Magnetic moments of RbKFe2F6 (P4/mmm)

The starting structure is that of KMnF3 (P21/m), with Mn replaced by Fe, and the K on one of its sites replaced by Rb.

Method
VASP relaxed the atoms and the lattice in PBE+U, with PBE PAW potentials (F, K_sv, Fe_pv, Rb_sv), a 520 eV cutoff, Gaussian smearing of 0.05 eV, U = 5.3 eV on Fe d and 4×3×4 k-points along the computed cell's own vectors. r2SCAN was run once at that geometry, with no U, from the same starting spins. The spins are collinear and spin–orbit coupling is left out, so no moment has an orbital part. An atom's moment is the part within a sphere round it, so the atoms' moments needn't add up to the cell's. In a test, such moments on V to Ni lay typically 0.2 to 0.4 μB from measured ordered moments. In a test, a search of spin orders like the one below ended with antiparallel spins for three in four known antiferromagnets, and with parallel ones for seven in eight ferromagnets.

Computing times, on virtual CPUs of a shared Intel Xeon server
Method | k-points | Work | Runs | Total CPU time
PBE+U (VASP) | 4×3×4 | 1 cell of 20 atoms, relaxed | 7 | 2.1 h
r2SCAN (VASP) | 4×3×4 | 1 cell of 20 atoms, fixed geometry | 1 | 46 min
A total includes any relaxation, mostly from another method's geometry, and further runs for band edges, spin states, other properties or references, whose cells and meshes can differ.

The PBE+U formation energy is against the pure elements, each relaxed by the same method but with no U on Fe. It includes the fitted corrections of Wang et al. (2021) that the Materials Project uses: −0.462 eV for each F and −2.256 eV for each Fe. In a test on known compounds, such values lay typically 0.05 eV per atom from measured enthalpies, and over 0.18 in one case of ten. It doesn't show whether the crystal is stable against other compounds.

Structure
The crystal is tetragonal (P4/mmm). Its 20-atom cell in POSCAR format:
RbKFe2F6
1.0
5.9213 0 0.0015
0 8.5236 0
-0.0015 0 5.9213
F K Fe Rb
12 2 4 2
Direct
0 0.25 0
0 0.75 0
0.5 0.25 0.5
0.5 0.75 0.5
0.7574 0 0.7426
0.2426 0 0.2574
0.2426 0.5 0.2574
0.7574 0.5 0.7426
0.2426 0 0.7426
0.7574 0 0.2574
0.7574 0.5 0.2574
0.2426 0.5 0.7426
0 0.25 0.5
0 0.75 0.5
0 0 0
0 0.5 0
0.5 0 0.5
0.5 0.5 0.5
0.5 0.25 0
0.5 0.75 0

Spin moments in μB, in the same order of atoms:
PBE+U: 0.00 0.00 0.00 0.00 0.00 0.00 0.00 0.00 0.00 0.00 0.00 0.00 0.00 0.00 3.77 −3.77 −3.77 3.77 0.00 0.00
r2SCAN: 0.00 0.00 0.00 0.00 0.00 0.00 0.00 0.00 0.00 0.00 0.00 0.00 0.00 0.00 3.67 −3.67 −3.67 3.67 0.00 0.00

Results
Property | Method and value
Net spin moment of the 20-atom cell | PBE+U gives 0.00 μB, r2SCAN gives 0.00 μB
Formation energy | PBE+U gives −2.804 eV/atom
Volume | PBE+U gives 14.94 Å³ per atom

In PBE+U the state given has antiparallel spins that cancel, and a gap at the computed k-points. Its spins started with sizes of 5 μB on Fe. The crystal was first relaxed from a start with parallel spins, and two other patterns of signs were then tried at that geometry. The lower lay 22 meV per atom of Fe below the first state, so it was relaxed in its turn and is the one given. The first had parallel spins, with a net moment of 16.00 μB for this cell. An order that wasn't tried may lie lower. The relaxation kept the symmetry of the atoms and their starting spins. Any distortions of under 0.02 Å were then averaged out. The crystal started in the space group P21/m and ended in P4/mmm. That change may belong to this one state at 0 K, and need not be seen in a sample.